Relaxed structures: CeO2

Biaxial strain was applied to CeO2 in the (111) plane. Positive strain is tensile. The atoms and the rest of the lattice relaxed, so that the only stress is the imposed one.

CeO2 (Fm-3m), -2% biaxial strain in the (111) plane, relaxed in PBEsol (VASP):
{"group": "R-3m", "cell": {"a": 3.74, "c": 9.568}, "sites": [["Ce", "3a", 0, 0, 0], ["O", "6c", 0, 0, 0.2491]]}

CeO2 (Fm-3m), -1% biaxial strain in the (111) plane, relaxed in PBEsol (VASP):
{"group": "R-3m", "cell": {"a": 3.779, "c": 9.456}, "sites": [["Ce", "3a", 0, 0, 0], ["O", "6c", 0, 0, 0.2496]]}

CeO2 (Fm-3m), +1% biaxial strain in the (111) plane, relaxed in PBEsol (VASP):
{"group": "R-3m", "cell": {"a": 3.855, "c": 9.247}, "sites": [["Ce", "3a", 0, 0, 0], ["O", "6c", 0, 0, 0.2504]]}

CeO2 (Fm-3m), +2% biaxial strain in the (111) plane, relaxed in PBEsol (VASP):
{"group": "R-3m", "cell": {"a": 3.893, "c": 9.148}, "sites": [["Ce", "3a", 0, 0, 0], ["O", "6c", 0, 0, 0.2508]]}

CeO2 (Fm-3m), +2% biaxial strain in the (111) plane, other dimensions held, relaxed in PBEsol (VASP):
{"group": "R-3m", "cell": {"a": 3.893, "c": 9.349}, "sites": [["Ce", "3a", 0, 0, 0], ["O", "6c", 0, 0, 0.2501]]}
